Tetragonal MgCu2Al3 from first principles

This crystal was built from MgRu2Al3 (P4/mmm) by replacing Ru by Cu.

The geometry is from r2SCAN (our DFT code, 500 eV cutoff) under symmetry constraints. Values from PBEsol (our DFT code) follow a separate relaxation.

Computing times, on virtual CPUs of a shared Intel Xeon server
Method | k-points | One run
r2SCAN (our DFT code) | 12×12×4 | 59 s on 1 CPU
PBEsol (our DFT code) | 12×12×4 | 48 s on 1 CPU
TM (VASP) | 12×12×4 | not given
SCAN (VASP) | 12×12×4 | not given
HSE06 (our DFT code) | 10×10×3 | 55 s on 2 CPUs
HSEsol (our DFT code) | 10×10×3 | 64 s on 2 CPUs
One run is the wall time to compute the 6-atom cell from scratch, at fixed geometry with those k-points, plus any analysis of its bands, orbitals and charges, which differs between methods.

The cell's proportions changed by 30% as it relaxed. The plasma energy is the unscreened one, from the bands' slopes on the Fermi surface, which was sampled on a fine grid of its own, and not on the k-mesh. It is not the plasmon's energy, which is shifted by transitions between bands. Among metals that have been measured, Drude fits to optical data mostly come within 10% of such values for simple and noble metals. They are up to about 40% lower for transition metals and their compounds, and lower still for strongly correlated ones. The mean over directions is a root mean square. The resistivity is only the part that phonons cause in a perfect, ordered crystal, by the Boltzmann equation with harmonic phonons and no thermal expansion. In tests, half of 74 compounds measured 1.1 to 2 times r2SCAN's value, or 1.2 to 2.1 times PBEsol's, in part from their defects. A quarter measured more, carbides often several times as much, and a few about a third less than was computed. The mean over directions is the inverse of the mean conductivity, and is near a polycrystal's value.

Property | Method and value
Formation energy (eV/atom) | r2SCAN gives −0.120, PBEsol gives −0.118
Volume per atom (Å³) | r2SCAN gives 14.82, PBEsol gives 14.82
Resistivity from phonons at 300 K (mean over directions), in μΩ cm | r2SCAN gives 6.83, PBEsol gives 6.80
Drude plasma energy (mean over directions), in eV | r2SCAN gives 7.49, PBEsol gives 7.61

It has no band gap in r2SCAN. It has none in HSE06 or HSEsol either.

At 0 K, r2SCAN finds no imaginary vibration in a supercell of 300 atoms, though the machine-learned potential MACE-MPA-0 finds a vibration that is very soft or unstable.

data_MgCu2Al3
_symmetry_space_group_name_H-M 'P4/mmm'
_symmetry_Int_Tables_number 123
_cell_length_a 2.82
_cell_length_b 2.82
_cell_length_c 11.182
_cell_angle_alpha 90
_cell_angle_beta 90
_cell_angle_gamma 90
loop_
_atom_site_label
_atom_site_fract_x
_atom_site_fract_y
_atom_site_fract_z
Mg1 0 0 0
Al1 0.5 0.5 0.5
Al2 0.5 0.5 0.204
Cu1 0 0 0.3517